Crystal record: BaYLiAg (I4/mmm)

BaYLiAg was modelled from BaYAg2 (P4/mmm) by replacing 50% of the Ag by Li in an ordered pattern.

The geometry is from r2SCAN (our DFT code, 500 eV cutoff) under symmetry constraints. Values from the hybrid HSE06 (our DFT code), PBEsol (our DFT code) and the machine-learned potential SevenNet-l3i5 follow a separate relaxation.

Computing times, on virtual CPUs of a shared AMD EPYC server
Method | k-points | One run
r2SCAN (our DFT code) | 7×7×7 | 64 s on 1 CPU
PBEsol (our DFT code) | 7×7×7 | 47 s on 1 CPU
r2SCAN+SOC (our DFT code) | 7×7×7 | 63 s on 2 CPUs
SCAN+rVV10 (VASP) | 7×7×7 | not given
HSE06 (our DFT code) | 6×6×6 | 36 s on 8 CPUs
SevenNet-l3i5 | n/a | under 1 s on 1 CPU
One run is the wall time to compute the 8-atom cell from scratch, at fixed geometry with those k-points, plus any analysis of its bands, orbitals and charges, which differs between methods.

HSE06 tends to make a metal's bands too wide and its moments too large, so a GGA is often nearer to measurement. The density of states is a broadened average over interpolated bands, and can be 20% or more from the value at the Fermi level itself.

Property | r2SCAN | HSE06 | PBEsol | SevenNet-l3i5
Formation energy (eV/atom) | −0.075 | −0.069 | −0.074 | −0.091
Volume per atom (Å³) | 29.72 | 30.37 | 28.13 | 31.43
Bulk modulus (GPa) | n/a | 25 | 30 | 24
Density of states within 0.4 eV of E_F (states/eV per atom) | 0.92 | 0.81 | 0.97 | n/a
Shear modulus (GPa) | n/a | 13 | 15 | 9
Debye temperature from elasticity (K) | n/a | 178 | 187 | 152

It has no band gap in r2SCAN. It has none in HSE06 either.

At 0 K, r2SCAN finds no imaginary vibration at the zone centre. Its r2SCAN energy of mixing from BaYAg2 and BaYLi2 in the P4/mmm structure is −18 meV/atom.

{"space_group": "I4/mmm (No. 139)", "abc_angstrom": [5.469, 5.469, 15.901], "angles": [90, 90, 90], "sites": [["Y", "4d", 0, 0.5, 0.25], ["Ag", "4e", 0, 0, 0.1597], ["Li", "4e", 0, 0, 0.3568], ["Ba", "4c", 0, 0.5, 0]]}